Magnetic moments of Ni2InSn (Pmm2)

The starting structure is Materials Project mp-1223749.

VASP relaxed the atoms and the lattice in PBE, with PBE PAW potentials (Ni_pv, In_d, Sn_d), a 520 eV cutoff, Gaussian smearing of 0.1 eV and 6×5×3 k-points along the computed cell's own vectors. The spins are collinear and spin–orbit coupling is left out, so no moment has an orbital part. An atom's moment is the part within a sphere round it, so the atoms' moments needn't add up to the cell's.

Computing times, on virtual CPUs of a shared Intel Xeon server
Method | k-points | Work | Runs | Total CPU time
PBE (VASP) | 6×5×3 | 1 cell of 12 atoms, relaxed | 6 | 5.1 h
A total includes any relaxation, mostly from another method's geometry, and further runs for band edges, spin states, other properties or references, whose cells and meshes can differ.

The PBE formation energy is against the pure elements, each relaxed by the same method, and has no fitted corrections. In a test on known compounds, such values lay typically 0.05 eV per atom from measured enthalpies, and over 0.18 in one case of ten. It doesn't show whether the crystal is stable against other compounds.

The crystal is orthorhombic (Pmm2). Its 12-atom cell in extended XYZ format, in Å:
12
Lattice="4.4081 0 0 0 5.2219 0 0 0 9.1008" pbc="T T T"
Ni 0 2.611 4.56
Ni 0 0 0
Ni 0 3.916 2.28
Ni 0 1.311 6.815
Ni 0 1.306 2.28
Ni 0 3.91 6.815
In 2.204 2.611 3.022
In 2.204 0 7.615
In 2.204 0 1.513
Sn 2.204 2.611 6.057
Sn 0 2.611 0.017
Sn 0 0 4.531

Spin moments in μB, in the same order of atoms:
PBE: 0.00 0.00 0.00 0.00 0.00 0.00 0.00 0.00 0.00 0.00 0.00 0.00

Net spin moment of the 12-atom cell: PBE gives 0.00 μB
Formation energy: PBE gives −0.213 eV/atom
Volume: PBE gives 17.46 Å³ per atom

In PBE the state given has no atom with a moment of 0.1 μB or more, and no gap or one of under 0.1 eV. Its spins started with sizes of 1.5 μB on Ni. The crystal was first relaxed from a start with parallel spins, and two other patterns of signs were then tried at that geometry. Both ended with much the same moments as the first. An order that wasn't tried may lie lower. The relaxation kept the symmetry of the atoms and their starting spins. Any distortions of under 0.02 Å were then averaged out.